Relaxed structures: CdS

Biaxial strain was applied to CdS in the (0001) plane. Positive strain is tensile. The atoms and the rest of the lattice relaxed, so that the only stress is the imposed one.

CdS (P63mc), -0.8% biaxial strain in the (0001) plane, relaxed in PBE (VASP):
{"group": "P6_3mc", "cell": {"a": 4.167, "c": 6.883}, "sites": [["Cd", "2b", "1/3", "2/3", 0.0019], ["S", "2b", "1/3", "2/3", 0.3751]]}

CdS (P63mc), -1.6% biaxial strain in the (0001) plane, relaxed in PBE (VASP):
{"group": "P6_3mc", "cell": {"a": 4.133, "c": 6.931}, "sites": [["Cd", "2b", "1/3", "2/3", 0.0035], ["S", "2b", "1/3", "2/3", 0.3735]]}

CdS (P63mc), -2.4% biaxial strain in the (0001) plane, relaxed in PBE (VASP):
{"group": "P6_3mc", "cell": {"a": 4.1, "c": 6.98}, "sites": [["Cd", "2b", "1/3", "2/3", 0.0053], ["S", "2b", "1/3", "2/3", 0.3717]]}

CdS (P63mc), -2.4% biaxial strain in the (0001) plane, other dimensions held, relaxed in PBE (VASP):
{"group": "P6_3mc", "cell": {"a": 4.1, "c": 6.836}, "sites": [["Cd", "2b", "1/3", "2/3", 0.0031], ["S", "2b", "1/3", "2/3", 0.3739]]}
